Relaxed structures: Ni3Cu2Ga

In Ni3Cu2Ga, every Cu atom was replaced by Ag, Pt or Au. Each began in the structure of Ni3Cu2Ga, and the atoms and the lattice relaxed within its symmetry.

Ni3Ag2Ga (Cmmm), relaxed in PBEsol (VASP):
{"group": "Cmmm", "cell": {"a": 4.265, "b": 12.798, "c": 2.84}, "sites": [["Ag", "4j", 0, 0.1753, 0.5], ["Ga", "2c", 0, 0.5, 0.5], ["Ni", "2a", 0, 0, 0], ["Ni", "4i", 0, 0.3518, 0]]}

Ni3Pt2Ga (Cmmm), relaxed in PBEsol (VASP):
{"group": "Cmmm", "cell": {"a": 3.718, "b": 11.076, "c": 3.629}, "sites": [["Ga", "2c", 0, 0.5, 0.5], ["Ni", "2a", 0, 0, 0], ["Ni", "4i", 0, 0.3331, 0], ["Pt", "4j", 0, 0.1617, 0.5]]}

Ni3Au2Ga (Cmmm), relaxed in PBEsol (VASP):
{"group": "Cmmm", "cell": {"a": 3.977, "b": 11.635, "c": 3.394}, "sites": [["Au", "4j", 0, 0.167, 0.5], ["Ga", "2c", 0, 0.5, 0.5], ["Ni", "2a", 0, 0, 0], ["Ni", "4i", 0, 0.3456, 0]]}

Ni3Pt2Ga (Cmmm), held on the lattice of Ni3Cu2Ga, relaxed in r2SCAN (VASP):
{"group": "Cmmm", "cell": {"a": 3.683, "b": 10.925, "c": 3.339}, "sites": [["Ga", "2c", 0, 0.5, 0.5], ["Ni", "2a", 0, 0, 0], ["Ni", "4i", 0, 0.3377, 0], ["Pt", "4j", 0, 0.1633, 0.5]]}

Ni3Pt2Ga (Cmmm), held on the lattice of Ni3Cu2Ga, relaxed in PBEsol (VASP):
{"group": "Cmmm", "cell": {"a": 3.662, "b": 10.872, "c": 3.346}, "sites": [["Ga", "2c", 0, 0.5, 0.5], ["Ni", "2a", 0, 0, 0], ["Ni", "4i", 0, 0.3371, 0], ["Pt", "4j", 0, 0.1636, 0.5]]}
